Computed properties of Ti2Br5I (Amm2)

Ti2Br5I was modelled from Zr2Br5Cl (Amm2) by replacing Zr by Ti, then replacing Cl by I.

How was it computed?
HSE06+D3: hybrid DFT (VASP), gave the structure
r2SCAN+D3(BJ): meta-GGA DFT (our DFT code), relaxed for itself
r2SCAN: meta-GGA DFT (our DFT code), at the HSE06+D3 geometry
rVV10: plane-wave DFT (our DFT code), relaxed for itself

Computing times, on virtual CPUs of a shared AMD EPYC server
Method | k-points | One run
HSE06+D3 (VASP) | 3×3×3 | not given
rVV10 (our DFT code) | 7×7×7 | 71 s on 1 CPU
r2SCAN+D3(BJ) (our DFT code) | 7×7×7 | 1.8 min on 1 CPU
r2SCAN (our DFT code) | 7×7×7 | 68 s on 1 CPU
PBEsol+DMFT (w2dynamics) | 6×6×6 | not given
One run is the wall time to compute the 8-atom cell from scratch, at fixed geometry with those k-points, plus any analysis of its bands, orbitals and charges, which differs between methods. Semilocal runs correct the energies, forces and stresses of HSE06+D3 (VASP) for a coarse k-mesh, and a single run's time leaves them out. DMFT's k-points and times are for primitive cells, which can have fewer atoms, and one run covers its bands and all the iterations of its loop.

Spin-orbit coupling is left out of the properties listed below, though the crystal holds I. The formation energy's elemental references include the Br2 molecule and the I2 molecule. HSE06+D3 (VASP): In tests on layered crystals, this functional mostly had a layer's own lattice within 1%, but put the layers 2 to 3% too far apart. The HSE06+D3 k-mesh is coarse, which can put its gap about 0.05 eV off.

What does the calculation predict?
Property | Method and value
Band gap (eV) | HSE06+D3 gives 1.62, r2SCAN+D3(BJ) gives 0.43, r2SCAN gives 0.52, rVV10 gives 0.04
Formation energy (eV/atom) | r2SCAN+D3(BJ) gives −1.560, rVV10 gives −1.457
Volume per atom (Å³) | HSE06+D3 gives 31.44, r2SCAN+D3(BJ) gives 29.67, rVV10 gives 29.53
Bulk modulus (GPa) | rVV10 gives 17
Shear modulus (GPa) | rVV10 gives 10
Highest phonon at Γ (cm⁻¹) | rVV10 gives 273

In HSE06+D3 the gap is nearly direct. Local-orbital LDA in the program CP2K disagrees on the volume per atom, giving 27.15 Å³. Dynamical mean-field theory (PBEsol+DMFT in w2dynamics; U = 4.6 eV and J = 0.57 eV on Ti d; a static U of 3 eV on Br p and 3 eV on I p) describes the paramagnet at 600 K. Such results depend on U and J, and some true Mott insulators stay metals. The paramagnet is a Fermi liquid. It has a mass enhancement of 1.7 and no large unscreened d moment.

What is known of its stability?
At 0 K, rVV10 finds no imaginary vibration at the zone centre.

Where are the atoms?
The crystal is orthorhombic (Amm2). Its primitive cell in POSCAR format:
Ti2Br5I
1.0
6.0361 0 0
0 5.8858 3.5395
0 -5.8858 3.5395
I Br Ti
1 5 2
Direct
0.5 0.3164 0.3164
0 0.6961 0.6961
0 0.2958 0.9813
0 0.9813 0.2958
0.5 0.0047 0.7099
0.5 0.7099 0.0047
0.776 0.9964 0.9964
0.224 0.9964 0.9964